Relaxed structures: TiSi

In TiSi, every Ti atom was replaced by Zr or W. Each began in the structure of TiSi, and the atoms and the lattice relaxed within its symmetry.

WSi (Cmmm), unstable to distortion according to a learned potential, relaxed in r2SCAN (VASP):
{"group": "Cmmm", "cell": {"a": 3.262, "b": 4.504, "c": 3.897}, "sites": [["Si", "2d", 0, 0, 0.5], ["W", "2b", 0, 0.5, 0]]}

WSi (Cmmm), unstable to distortion according to a learned potential, relaxed in LDA (GPAW):
{"group": "Cmmm", "cell": {"a": 3.21, "b": 4.481, "c": 3.89}, "sites": [["Si", "2d", 0, 0, 0.5], ["W", "2b", 0, 0.5, 0]]}

WSi (Cmmm), unstable to distortion according to a learned potential, relaxed in LAK (VASP):
{"group": "Cmmm", "cell": {"a": 3.285, "b": 4.488, "c": 3.908}, "sites": [["Si", "2d", 0, 0, 0.5], ["W", "2b", 0, 0.5, 0]]}

WSi (Cmmm), unstable to distortion according to a learned potential, relaxed in optB88-vdW (SIESTA):
{"group": "Cmmm", "cell": {"a": 3.269, "b": 4.607, "c": 3.955}, "sites": [["Si", "2d", 0, 0, 0.5], ["W", "2b", 0, 0.5, 0]]}

WSi (Cmmm), held on the lattice of TiSi, relaxed in r2SCAN (VASP):
{"group": "Cmmm", "cell": {"a": 3.651, "b": 4.141, "c": 3.809}, "sites": [["Si", "2d", 0, 0, 0.5], ["W", "2b", 0, 0.5, 0]]}

WSi (Cmmm), held on the lattice of TiSi, relaxed in PBEsol (VASP):
{"group": "Cmmm", "cell": {"a": 3.621, "b": 4.108, "c": 3.791}, "sites": [["Si", "2d", 0, 0, 0.5], ["W", "2b", 0, 0.5, 0]]}

WSi (Cmmm), held on the lattice of TiSi, relaxed in LAK (VASP):
{"group": "Cmmm", "cell": {"a": 3.677, "b": 4.173, "c": 3.829}, "sites": [["Si", "2d", 0, 0, 0.5], ["W", "2b", 0, 0.5, 0]]}

WSi (Cmmm), held on the lattice of TiSi, relaxed in optB88-vdW (SIESTA):
{"group": "Cmmm", "cell": {"a": 3.654, "b": 4.247, "c": 3.829}, "sites": [["Si", "2d", 0, 0, 0.5], ["W", "2b", 0, 0.5, 0]]}
